SrGe2Bi (P4/mmm)

This crystal was modelled from SrSn2Bi (P4/mmm) by replacing Sn by Ge.

r2SCAN: meta-GGA DFT (our DFT code), gave the structure
HSE06: hybrid DFT (our DFT code), relaxed for itself
PBEsol: plane-wave DFT (our DFT code), relaxed for itself

Computing times, on virtual CPUs of a shared AMD EPYC server
Method | k-points | One run
r2SCAN (our DFT code) | 8×8×7 | 35 s on 1 CPU
r2SCAN (VASP) | 8×8×7 | not given
PBEsol (our DFT code) | 8×8×7 | 21 s on 1 CPU
LAK (VASP) | 8×8×7 | not given
HSE06 (our DFT code) | 7×7×6 | 47 s on 2 CPUs
One run is the wall time to compute the 4-atom cell from scratch, at fixed geometry with those k-points, plus any analysis of its bands, orbitals and charges, which differs between methods.

A machine-learned potential finds that this structure, once disturbed, distorts and gains at least 86 meV per atom. The Fermi velocity is from interpolated bands, which at times puts it 10 to 20% too low. HSE06 tends to make a metal's bands too wide and its moments too large, so a GGA is often nearer to measurement. The density of states is a broadened average over interpolated bands, and can be 20% or more from the value at the Fermi level itself.

The crystal is tetragonal, P4/mmm (No. 123), with a = 4.791 Å, c = 4.481 Å. Its sites are Sr 1a (0, 0, 0); Ge 2e (0, 1/2, 1/2); Bi 1c (1/2, 1/2, 0).

Formation energy (eV/atom): r2SCAN gives −0.166, HSE06 gives −0.141, PBEsol gives −0.266
Volume per atom (Å³): r2SCAN gives 25.71, HSE06 gives 25.59, PBEsol gives 24.69
Bulk modulus (GPa): HSE06 gives 48, PBEsol gives 52
Density of states at E_F (states/eV per atom): r2SCAN gives 0.58, HSE06 gives 0.49, PBEsol gives 0.58
Highest phonon at Γ (cm⁻¹): r2SCAN gives 159, HSE06 gives 161, PBEsol gives 163
Mean Fermi velocity (10⁵ m/s): r2SCAN gives 5.7, HSE06 gives 6.2, PBEsol gives 5.5

It has no band gap in r2SCAN. It has none in HSE06 either. With 10×10×10 k-points in place of 8×8×7, r2SCAN gives a mean Fermi velocity of 6.7 × 10⁵ m/s.

At 0 K, r2SCAN finds it unstable, with imaginary vibration at the zone centre (down to 86i cm⁻¹).